Relaxed structures: Cu2In2Sb

In Cu2In2Sb, one Cu atom in 12 was replaced by Li, Ni or Pt. All runs used one cell of 30 atoms, in which the atoms and the lattice relaxed.

Cu2In2Sb (C2/m), relaxed in r2SCAN:
{"group": "C2/m", "cell": {"a": 9.321, "b": 3.876, "c": 6.146, "beta": 109.9}, "sites": [["Cu", "4i", 0.0342, 0, 0.3249], ["In", "4i", 0.183, 0.5, 0.6684], ["Sb", "2b", 0, 0.5, 0]]}

Cu2In2Sb (C2/m), relaxed in PBEsol:
{"group": "C2/m", "cell": {"a": 9.29, "b": 3.821, "c": 6.143, "beta": 111.93}, "sites": [["Cu", "4i", 0.0281, 0, 0.3229], ["In", "4i", 0.1885, 0.5, 0.6746], ["Sb", "2b", 0, 0.5, 0]]}

Cu2In2Sb (C2/m), relaxed in HSE06:
{"group": "C2/m", "cell": {"a": 9.415, "b": 3.954, "c": 6.191, "beta": 114.17}, "sites": [["Cu", "4i", 0.0206, 0, 0.3152], ["In", "4i", 0.1924, 0.5, 0.6799], ["Sb", "2b", 0, 0.5, 0]]}

Cu2In2Sb (C2/m), relaxed in HISS:
{"group": "C2/m", "cell": {"a": 9.356, "b": 3.947, "c": 6.156, "beta": 113.38}, "sites": [["Cu", "4i", 0.0232, 0, 0.3155], ["In", "4i", 0.1902, 0.5, 0.6784], ["Sb", "2b", 0, 0.5, 0]]}

Li substituting for Cu in Cu2In2Sb (C2/m), 1 in 12, relaxed in r2SCAN:
30
Lattice="-1.3463 5.2552 -6.6617 -1.3463 -5.2552 -6.6617 -9.4998 0 -2.627" pbc="T T T"
In -10.406 0 -13.433
Cu -8.138 -1.286 -12.629
Cu -8.138 1.286 -12.629
Cu -3.487 0 -11.477
Cu -10.191 -1.894 -11.313
Cu -10.191 1.894 -11.313
In -7.973 -3.339 -10.696
In -7.973 3.339 -10.696
In -8.388 0 -10.158
Cu -5.408 -3.268 -9.931
Cu -5.408 3.268 -9.931
Li -5.615 0 -9.671
In -3.206 -1.869 -9.481
In -3.206 1.869 -9.481
Sb -10.575 -3.304 -9.037
Sb -10.575 3.304 -9.037
Sb -5.778 -2.07 -7.544
Sb -5.778 2.07 -7.544
Sb -1.884 0 -7.179
In -8.852 -1.712 -6.849
In -8.852 1.712 -6.849
Cu -6.836 0 -6.135
In -4.046 -3.51 -5.522
In -4.046 3.51 -5.522
In -4.368 0 -5.183
Cu -2.048 -1.317 -4.762
Cu -2.048 1.317 -4.762
Cu -8.731 0 -4.49
In -1.892 0 -2.314
Sb -4.947 0 -1.666

Li substituting for Cu in Cu2In2Sb (C2/m), 1 in 12, relaxed in PBEsol:
30
Lattice="-1.3228 5.171 -6.5206 -1.3228 -5.171 -6.5206 -9.534 0 -2.531" pbc="T T T"
In -10.373 0 -13.118
Cu -8.091 -1.274 -12.303
Cu -8.091 1.274 -12.303
Cu -3.445 0 -11.221
Cu -10.153 -1.852 -11.039
Cu -10.153 1.852 -11.039
In -7.95 -3.308 -10.398
In -7.95 3.308 -10.398
In -8.355 0 -9.815
Cu -5.369 -3.197 -9.726
Cu -5.369 3.197 -9.726
Li -5.552 0 -9.556
In -3.167 -1.827 -9.229
In -3.167 1.827 -9.229
Sb -10.629 -3.281 -8.847
Sb -10.629 3.281 -8.847
Sb -5.841 -1.996 -7.409
Sb -5.841 1.996 -7.409
Sb -1.839 0 -6.986
In -8.893 -1.68 -6.707
In -8.893 1.68 -6.707
Cu -6.865 0 -5.963
In -4.052 -3.467 -5.476
In -4.052 3.467 -5.476
In -4.361 0 -5.096
Cu -2.044 -1.309 -4.615
Cu -2.044 1.309 -4.615
Cu -8.744 0 -4.357
In -1.894 0 -2.147
Sb -4.978 0 -1.612

Li substituting for Cu in Cu2In2Sb (C2/m), 1 in 12, relaxed in HSE06:
30
Lattice="-1.3658 5.221 -6.6165 -1.3658 -5.221 -6.6165 -9.726 0 -2.5913" pbc="T T T"
In -10.621 0 -13.333
Cu -8.31 -1.299 -12.495
Cu -8.31 1.299 -12.495
Cu -3.549 0 -11.421
Cu -10.423 -1.919 -11.227
Cu -10.423 1.919 -11.227
In -8.136 -3.346 -10.56
In -8.136 3.346 -10.56
In -8.629 0 -9.985
Cu -5.518 -3.21 -9.869
Cu -5.518 3.21 -9.869
Li -5.763 0 -9.692
In -3.27 -1.822 -9.374
In -3.27 1.822 -9.374
Sb -10.803 -3.277 -8.949
Sb -10.803 3.277 -8.949
Sb -5.9 -2.047 -7.5
Sb -5.9 2.047 -7.5
Sb -1.908 0 -7.112
In -9.037 -1.714 -6.869
In -9.037 1.714 -6.869
Cu -6.985 0 -6.106
In -4.118 -3.482 -5.57
In -4.118 3.482 -5.57
In -4.456 0 -5.159
Cu -2.095 -1.325 -4.692
Cu -2.095 1.325 -4.692
Cu -8.935 0 -4.469
In -1.956 0 -2.167
Sb -5.071 0 -1.625

Li substituting for Cu in Cu2In2Sb (C2/m), 1 in 12, relaxed in HISS:
30
Lattice="-1.3476 5.1899 -6.6857 -1.3476 -5.1899 -6.6857 -9.6139 0 -2.6153" pbc="T T T"
In -10.514 0 -13.41
Cu -8.238 -1.299 -12.651
Cu -8.238 1.299 -12.651
Cu -3.482 0 -11.564
Cu -10.322 -1.971 -11.317
Cu -10.322 1.971 -11.317
In -8.04 -3.332 -10.702
In -8.04 3.332 -10.702
In -8.556 0 -10.154
Cu -5.466 -3.188 -9.957
Cu -5.466 3.188 -9.957
Li -5.736 0 -9.758
In -3.233 -1.817 -9.488
In -3.233 1.817 -9.488
Sb -10.595 -3.221 -8.96
Sb -10.595 3.221 -8.96
Sb -5.77 -2.063 -7.552
Sb -5.77 2.063 -7.552
Sb -1.905 0 -7.235
In -8.91 -1.704 -6.918
In -8.91 1.704 -6.918
Cu -6.887 0 -6.207
In -4.05 -3.454 -5.59
In -4.05 3.454 -5.59
In -4.406 0 -5.198
Cu -2.079 -1.312 -4.762
Cu -2.079 1.312 -4.762
Cu -8.867 0 -4.561
In -1.974 0 -2.243
Sb -5.06 0 -1.668

Ni substituting for Cu in Cu2In2Sb (C2/m), 1 in 12, relaxed in r2SCAN:
30
Lattice="-1.1649 5.5085 -6.4851 -1.1649 -5.5085 -6.4851 -9.1221 0 -2.3417" pbc="T T T"
Sb -6.762 0 -13.993
In -9.625 0 -12.912
In -5.13 -1.774 -11.56
In -5.13 1.774 -11.56
Cu -3.063 0 -11.148
Cu -9.522 -1.756 -10.713
Cu -9.522 1.756 -10.713
In -7.508 -3.639 -10.116
In -7.457 0 -10.134
In -7.508 3.639 -10.116
Ni -4.94 0 -9.495
In -2.964 -1.766 -8.96
In -2.964 1.766 -8.96
Sb -10.249 0 -8.74
Sb -5.807 -1.774 -7.788
Sb -5.807 1.774 -7.788
Sb -1.208 -3.651 -6.548
Sb -1.208 3.651 -6.548
In -8.537 -1.839 -6.333
In -8.537 1.839 -6.333
Cu -6.482 -3.602 -5.818
Cu -6.484 0 -5.802
Cu -6.482 3.602 -5.818
In -3.955 0 -5.168
Cu -1.958 -1.889 -4.63
Cu -1.958 1.889 -4.63
Cu -8.315 0 -4.185
Cu -3.785 -1.789 -2.989
Cu -3.785 1.789 -2.989
In -1.729 0 -2.507

Ni substituting for Cu in Cu2In2Sb (C2/m), 1 in 12, relaxed in PBEsol:
30
Lattice="-1.129 5.3499 -6.4268 -1.129 -5.3499 -6.4268 -9.165 0 -2.2625" pbc="T T T"
Sb -6.719 0 -13.832
In -9.625 0 -12.849
In -5.114 -1.748 -11.454
In -5.114 1.748 -11.454
Cu -3.045 0 -11.041
Cu -9.489 -1.643 -10.571
Cu -9.489 1.643 -10.571
In -7.389 0 -10.004
In -7.49 -3.545 -9.917
In -7.49 3.545 -9.917
Ni -4.87 0 -9.372
In -2.902 -1.73 -8.828
In -2.902 1.73 -8.828
Sb -10.182 0 -8.547
Sb -5.765 -1.738 -7.669
Sb -5.765 1.738 -7.669
Sb -1.21 -3.534 -6.522
Sb -1.21 3.534 -6.522
In -8.566 -1.794 -6.251
In -8.566 1.794 -6.251
Cu -6.512 -3.473 -5.722
Cu -6.513 0 -5.708
Cu -6.512 3.473 -5.722
In -3.951 0 -5.195
Cu -1.962 -1.849 -4.576
Cu -1.962 1.849 -4.576
Cu -8.32 0 -4.102
Cu -3.777 -1.699 -2.953
Cu -3.777 1.699 -2.953
In -1.701 0 -2.457

Ni substituting for Cu in Cu2In2Sb (C2/m), 1 in 12, relaxed in HSE06:
30
Lattice="-1.1886 5.3538 -6.5469 -1.1886 -5.3538 -6.5469 -9.3585 0 -2.3549" pbc="T T T"
Sb -6.875 0 -13.972
In -9.849 0 -13.364
In -5.25 -1.796 -11.583
In -5.25 1.796 -11.583
Cu -3.132 0 -11.277
Cu -9.78 -1.386 -10.882
Cu -9.78 1.386 -10.882
In -7.51 0 -10.247
In -7.761 -3.487 -10.069
In -7.761 3.487 -10.069
Ni -5.004 0 -9.548
In -3.081 -1.76 -8.972
In -3.081 1.76 -8.972
Sb -10.292 0 -8.59
Sb -6.001 -1.8 -7.952
Sb -6.001 1.8 -7.952
Sb -1.402 -3.386 -6.795
Sb -1.402 3.386 -6.795
In -8.747 -1.822 -6.311
In -8.747 1.822 -6.311
Cu -6.621 -3.422 -5.826
Cu -6.637 0 -5.826
Cu -6.621 3.422 -5.826
In -4.002 0 -5.512
Cu -1.984 -1.866 -4.62
Cu -1.984 1.866 -4.62
Cu -8.468 0 -4.132
Cu -3.92 -1.45 -3.071
Cu -3.92 1.45 -3.071
In -1.679 0 -2.468

Ni substituting for Cu in Cu2In2Sb (C2/m), 1 in 12, relaxed in HISS (doubtful: it relaxed to a cell whose proportions differ from the given one's by over 8%):
30
Lattice="-1.3047 5.191 -6.7395 -1.3047 -5.191 -6.7395 -9.3681 0 -2.5861" pbc="T T T"
Sb -6.95 0 -14.328
In -9.937 0 -13.846
In -5.399 -1.736 -11.929
In -5.399 1.736 -11.929
Cu -3.22 0 -11.499
Cu -9.93 -1.323 -11.358
Cu -9.93 1.323 -11.358
In -7.677 0 -10.721
In -7.991 -3.414 -10.467
In -7.991 3.414 -10.467
Ni -5.23 0 -9.873
In -3.304 -1.676 -9.227
In -3.304 1.676 -9.227
Sb -10.33 0 -8.917
Sb -6.319 -1.879 -8.441
Sb -6.319 1.879 -8.441
Sb -1.71 -3.173 -7.144
Sb -1.71 3.173 -7.144
In -8.794 -1.775 -6.591
In -8.794 1.775 -6.591
Cu -6.594 -3.199 -6.067
Cu -6.594 3.199 -6.067
Cu -6.652 0 -5.986
In -4.012 0 -5.739
Cu -1.965 -1.922 -4.756
Cu -1.965 1.922 -4.756
Cu -8.605 0 -4.362
Cu -3.973 -1.34 -3.25
Cu -3.973 1.34 -3.25
In -1.715 0 -2.693

Pt substituting for Cu in Cu2In2Sb (C2/m), 1 in 12, relaxed in r2SCAN:
30
Lattice="-1.1281 5.8048 -6.2596 -1.1281 -5.8048 -6.2596 -9.0749 0 -2.2197" pbc="T T T"
Sb -6.81 0 -13.598
In -9.586 0 -12.333
Cu -2.984 0 -10.928
Cu -9.424 -1.928 -10.242
Cu -9.424 1.928 -10.242
In -7.422 -3.865 -9.765
In -7.464 0 -9.805
In -7.422 3.865 -9.765
Pt -4.861 0 -9.19
Cu -4.875 -3.864 -9.087
Cu -4.875 3.864 -9.087
In -2.863 -1.926 -8.707
In -2.863 1.926 -8.707
Sb -10.157 0 -8.411
Sb -5.632 -1.911 -7.341
Sb -5.632 1.911 -7.341
Sb -1.152 -3.83 -6.294
Sb -1.152 3.83 -6.294
In -8.447 -1.893 -6.096
In -8.447 1.893 -6.096
Cu -6.475 -3.869 -5.609
Cu -6.441 0 -5.575
Cu -6.475 3.869 -5.609
In -3.932 -3.834 -4.945
In -3.911 0 -4.915
In -3.932 3.834 -4.945
Cu -1.932 -1.935 -4.486
Cu -1.932 1.935 -4.486
Cu -8.282 0 -3.963
In -1.753 0 -2.372

Pt substituting for Cu in Cu2In2Sb (C2/m), 1 in 12, relaxed in PBEsol (doubtful: it relaxed to a cell whose proportions differ from the given one's by over 8%):
30
Lattice="-1.1028 5.4234 -6.4033 -1.1028 -5.4234 -6.4033 -9.1813 0 -2.2147" pbc="T T T"
Sb -6.778 0 -13.836
In -9.642 0 -12.662
Cu -2.987 0 -11.095
Cu -9.471 -1.786 -10.458
Cu -9.471 1.786 -10.458
In -7.44 -3.621 -9.875
In -7.468 0 -9.949
In -7.44 3.621 -9.875
Pt -4.856 0 -9.381
Cu -4.861 -3.644 -9.314
Cu -4.861 3.644 -9.314
In -2.825 -1.823 -8.838
In -2.825 1.823 -8.838
Sb -10.209 0 -8.541
Sb -5.66 -1.813 -7.495
Sb -5.66 1.813 -7.495
Sb -1.139 -3.593 -6.45
Sb -1.139 3.593 -6.45
In -8.546 -1.784 -6.237
In -8.546 1.784 -6.237
Cu -6.552 -3.592 -5.656
Cu -6.521 0 -5.664
Cu -6.552 3.592 -5.656
In -3.976 -3.573 -5.095
In -3.963 0 -5.097
In -3.976 3.573 -5.095
Cu -1.949 -1.801 -4.561
Cu -1.949 1.801 -4.561
Cu -8.334 0 -4.052
In -1.722 0 -2.38

Pt substituting for Cu in Cu2In2Sb (C2/m), 1 in 12, relaxed in HSE06:
30
Lattice="-0.9545 5.9355 -5.9467 -0.9545 -5.9355 -5.9467 -9.2318 0 -1.8287" pbc="T T T"
Sb -6.521 0 -12.759
In -9.486 0 -11.622
Cu -2.844 0 -10.494
Cu -9.246 -1.964 -9.435
Cu -9.246 1.964 -9.435
In -7.31 0 -9.061
In -7.228 -3.909 -8.989
In -7.228 3.909 -8.989
Pt -4.632 0 -8.63
Cu -4.573 -3.95 -8.415
Cu -4.573 3.95 -8.415
In -2.627 -1.904 -8.167
In -2.627 1.904 -8.167
Sb -10.178 -3.881 -7.789
Sb -10.178 3.881 -7.789
Sb -5.547 -1.905 -6.865
Sb -5.547 1.905 -6.865
Sb -0.96 0 -5.905
In -8.509 -1.933 -5.601
In -8.509 1.933 -5.601
Cu -6.564 -3.96 -5.246
Cu -6.52 0 -5.16
Cu -6.564 3.96 -5.246
In -3.918 -3.928 -4.677
In -3.918 3.928 -4.677
In -3.896 0 -4.631
Cu -1.936 -1.984 -4.286
Cu -1.936 1.984 -4.286
Cu -8.225 0 -3.376
In -1.638 0 -2.116

Pt substituting for Cu in Cu2In2Sb (C2/m), 1 in 12, relaxed in HISS:
30
Lattice="-1.0123 5.9319 -6.0232 -1.0123 -5.9319 -6.0232 -9.1193 0 -1.9598" pbc="T T T"
Sb -6.545 0 -12.947
In -9.441 0 -11.813
Cu -2.858 0 -10.625
Cu -9.27 -1.965 -9.668
Cu -9.27 1.965 -9.668
In -7.251 -3.895 -9.237
In -7.357 0 -9.24
In -7.251 3.895 -9.237
Pt -4.711 0 -8.804
Cu -4.658 -3.939 -8.564
Cu -4.658 3.939 -8.564
In -2.71 -1.89 -8.32
In -2.71 1.89 -8.32
Sb -10.095 -3.869 -7.982
Sb -10.095 3.869 -7.982
Sb -5.555 -1.888 -7.025
Sb -5.555 1.888 -7.025
Sb -1.054 0 -5.981
In -8.441 -1.939 -5.759
In -8.441 1.939 -5.759
Cu -6.478 -3.954 -5.363
Cu -6.478 3.954 -5.363
Cu -6.467 0 -5.294
In -3.878 -3.942 -4.758
In -3.878 3.942 -4.758
In -3.902 0 -4.652
Cu -1.936 -1.979 -4.342
Cu -1.936 1.979 -4.342
Cu -8.188 0 -3.509
In -1.658 0 -2.195
